Relaxed structures: Rh

Films of Rh with (0001) faces were cut to different thicknesses. Each has the bulk's composition, and bare surfaces. The in-plane lattice was held at the bulk's, and all atoms relaxed.

The (0001) surface of Rh (P63/mmc), 15.2 Å film, relaxed in PBEsol (GPAW):
7
Lattice="2.6958 0 0 -1.3479 2.3347 0 0 0 25.9864" pbc="T T F"
Rh 1.348 0.778 6.522
Rh 0 1.556 8.661
Rh 1.348 0.778 10.827
Rh 0 1.556 12.993
Rh 1.348 0.778 15.159
Rh 0 1.556 17.326
Rh 1.348 0.778 19.465

The (0001) surface of Rh (P63/mmc), 19.5 Å film, relaxed in PBEsol (GPAW):
9
Lattice="2.6958 0 0 -1.3479 2.3347 0 0 0 30.3152" pbc="T T F"
Rh 1.348 0.778 6.503
Rh 0 1.556 8.643
Rh 1.348 0.778 10.812
Rh 0 1.556 12.988
Rh 1.348 0.778 15.158
Rh 0 1.556 17.328
Rh 1.348 0.778 19.503
Rh 0 1.556 21.672
Rh 1.348 0.778 23.812
